Crystal record: ScCuO3 (R-3c)

ScCuO3 was derived from GdCuO3 (R-3c) by replacing Gd by Sc.

PBEsol: plane-wave DFT (our DFT code), gave the structure
HSE06: hybrid DFT (our DFT code), at the PBEsol geometry
SevenNet-0: machine-learned potential, relaxed for itself
r2SCAN: meta-GGA DFT (VASP), relaxed for itself

Computing times, on virtual CPUs of a shared AMD EPYC server
Method | k-points | One run
PBEsol (our DFT code) | 7×7×7 | 25 s on 1 CPU
r2SCAN (VASP) | 7×7×7 | not given
OFR2 (VASP) | 7×7×7 | not given
r2SCAN+SOC (VASP) | 7×7×7 | not given
HSE06 (our DFT code) | 7×7×7 | 4.7 min on 4 CPUs
M06-SX (VASP) | 4×4×4 | not given
SevenNet-0 | n/a | under 1 s on 1 CPU
PBEsol+DMFT (w2dynamics) | 10×10×10 | not given
One run is the wall time to compute the 10-atom cell from scratch, at fixed geometry with those k-points, plus any analysis of its bands, orbitals and charges, which differs between methods. DMFT's k-points and times are for primitive cells, which can have fewer atoms, and one run covers its bands and all the iterations of its loop.

A machine-learned potential finds that this structure, once disturbed, distorts and gains at least 90 meV per atom. PBEsol: This metal's shear constants change too much with the k-mesh or smearing to give. HSE06 tends to make a metal's bands too wide and its moments too large, so a GGA is often nearer to measurement. The density of states is a broadened average over interpolated bands, and can be 20% or more from the value at the Fermi level itself.

Property | PBEsol | HSE06 | SevenNet-0 | r2SCAN
Formation energy (eV/atom) | −1.900 | n/a | −1.848 | −2.071
Volume per atom (Å³) | 9.79 | n/a | 10.22 | 9.94
Density of states at E_F (states/eV per atom) | 0.26 | 0.16 | n/a | 0.24
Highest phonon at Γ (cm⁻¹) | 632 | n/a | 570 | n/a

It has no band gap in PBEsol, and the states at the Fermi level are mainly O p and Cu d. It has none in HSE06 either. Dynamical mean-field theory (PBEsol+DMFT in w2dynamics; U = 9.4 eV and J = 0.98 eV on Cu d; a static U of 8 eV on O p) describes the paramagnet at 600 K. Such results depend on U and J, and some true Mott insulators stay metals. The paramagnet is a Fermi liquid. It has a mass enhancement of 1.4 and no large unscreened d moment.

At 0 K, PBEsol finds it unstable against strain.

data_ScCuO3
_symmetry_space_group_name_H-M 'R-3c'
_symmetry_Int_Tables_number 167
_cell_length_a 5.271
_cell_length_b 5.271
_cell_length_c 12.213
_cell_angle_alpha 90
_cell_angle_beta 90
_cell_angle_gamma 120
loop_
_atom_site_label
_atom_site_fract_x
_atom_site_fract_y
_atom_site_fract_z
O1 0 0.3859 0.25
Cu1 0 0 0
Sc1 0 0 0.25